Relaxed structures: CrTiNbN3

In CrTiNbN3, every Ti atom was replaced by V or Zr. Each began in the structure of CrTiNbN3, and the atoms and the lattice relaxed within its symmetry.

CrTiNbN3 (I4mm), spin-polarized, not the ground state, relaxed in LDA (our DFT code):
{"group": "I4mm", "cell": {"a": 2.987, "c": 12.515}, "sites": [["Cr", "2a", 0, 0, 0.6658], ["N", "2a", 0, 0, 0.1633], ["N", "2a", 0, 0, 0.5036], ["N", "2a", 0, 0, 0.8327], ["Nb", "2a", 0, 0, 0.3266], ["Ti", "2a", 0, 0, 0.008]]}

CrTiNbN3 (I4mm), spin-polarized, not the ground state, relaxed in r2SCAN (our DFT code) (doubtful):
{"group": "I4mm", "cell": {"a": 3.03, "c": 12.844}, "sites": [["Cr", "2a", 0, 0, 0.6635], ["N", "2a", 0, 0, 0.1654], ["N", "2a", 0, 0, 0.5067], ["N", "2a", 0, 0, 0.8278], ["Nb", "2a", 0, 0, 0.3365], ["Ti", "2a", 0, 0, 0.0002]]}

CrVNbN3 (I4mm), spin-polarized, relaxed in LDA (our DFT code):
{"group": "I4mm", "cell": {"a": 2.961, "c": 12.378}, "sites": [["Cr", "2a", 0, 0, 0.6613], ["N", "2a", 0, 0, 0.1629], ["N", "2a", 0, 0, 0.5041], ["N", "2a", 0, 0, 0.8324], ["Nb", "2a", 0, 0, 0.331], ["V", "2a", 0, 0, 0.0083]]}

CrVNbN3 (I4mm), spin-polarized, relaxed in r2SCAN (our DFT code) (doubtful):
{"group": "I4mm", "cell": {"a": 3.005, "c": 12.877}, "sites": [["Cr", "2a", 0, 0, 0.6633], ["N", "2a", 0, 0, 0.1661], ["N", "2a", 0, 0, 0.5088], ["N", "2a", 0, 0, 0.8285], ["Nb", "2a", 0, 0, 0.338], ["V", "2a", 0, 0, 0.9953]]}

CrZrNbN3 (I4mm), spin-polarized, unstable to distortion according to a learned potential, relaxed in PBEsol (VASP):
{"group": "I4mm", "cell": {"a": 3.112, "c": 13.009}, "sites": [["Cr", "2a", 0, 0, 0.6717], ["N", "2a", 0, 0, 0.1677], ["N", "2a", 0, 0, 0.5031], ["N", "2a", 0, 0, 0.8288], ["Nb", "2a", 0, 0, 0.3224], ["Zr", "2a", 0, 0, 0.0063]]}

CrZrNbN3 (I4mm), spin-polarized, unstable to distortion according to a learned potential, relaxed in LDA (our DFT code):
{"group": "I4mm", "cell": {"a": 3.084, "c": 12.92}, "sites": [["Cr", "2a", 0, 0, 0.6714], ["N", "2a", 0, 0, 0.1677], ["N", "2a", 0, 0, 0.5034], ["N", "2a", 0, 0, 0.8285], ["Nb", "2a", 0, 0, 0.3226], ["Zr", "2a", 0, 0, 0.0063]]}

CrZrNbN3 (I4mm), spin-polarized, unstable to distortion according to a learned potential, relaxed in r2SCAN (our DFT code) (doubtful):
{"group": "I4mm", "cell": {"a": 3.128, "c": 13.187}, "sites": [["Cr", "2a", 0, 0, 0.6676], ["N", "2a", 0, 0, 0.1694], ["N", "2a", 0, 0, 0.5084], ["N", "2a", 0, 0, 0.8233], ["Nb", "2a", 0, 0, 0.3313], ["Zr", "2a", 0, 0, 0.9999]]}

CrVNbN3 (I4mm), held on the lattice of CrTiNbN3, spin-polarized, relaxed in PBEsol (VASP) (doubtful):
{"group": "I4mm", "cell": {"a": 3.012, "c": 12.607}, "sites": [["Cr", "2a", 0, 0, 0.6603], ["N", "2a", 0, 0, 0.1641], ["N", "2a", 0, 0, 0.503], ["N", "2a", 0, 0, 0.8322], ["Nb", "2a", 0, 0, 0.3312], ["V", "2a", 0, 0, 0.0092]]}

CrVNbN3 (I4mm), held on the lattice of CrTiNbN3, spin-polarized, relaxed in LDA (our DFT code):
{"group": "I4mm", "cell": {"a": 2.987, "c": 12.512}, "sites": [["Cr", "2a", 0, 0, 0.6604], ["N", "2a", 0, 0, 0.1634], ["N", "2a", 0, 0, 0.5035], ["N", "2a", 0, 0, 0.8323], ["Nb", "2a", 0, 0, 0.3306], ["V", "2a", 0, 0, 0.0099]]}

CrVNbN3 (I4mm), held on the lattice of CrTiNbN3, spin-polarized, relaxed in r2SCAN (our DFT code) (doubtful):
{"group": "I4mm", "cell": {"a": 3.03, "c": 12.845}, "sites": [["Cr", "2a", 0, 0, 0.6635], ["N", "2a", 0, 0, 0.1659], ["N", "2a", 0, 0, 0.5083], ["N", "2a", 0, 0, 0.8289], ["Nb", "2a", 0, 0, 0.3375], ["V", "2a", 0, 0, 0.9959]]}
